Relaxed structures: TiHfCN

In TiHfCN, every N atom was replaced by O or Si. Each began in the structure of TiHfCN, and the atoms and the lattice relaxed within its symmetry.

TiHfCO (R3m), relaxed in PBEsol (VASP):
{"group": "R3m", "cell": {"a": 3.13, "c": 15.437}, "sites": [["C", "3a", 0, 0, 0.7542], ["Hf", "3a", 0, 0, 0.0056], ["O", "3a", 0, 0, 0.2488], ["Ti", "3a", 0, 0, 0.4914]]}

TiHfCO (R3m), held on the lattice of TiHfCN, relaxed in PBEsol (VASP):
{"group": "R3m", "cell": {"a": 3.124, "c": 15.249}, "sites": [["C", "3a", 0, 0, 0.2457], ["Hf", "3a", 0, 0, 0.9947], ["O", "3a", 0, 0, 0.7516], ["Ti", "3a", 0, 0, 0.508]]}
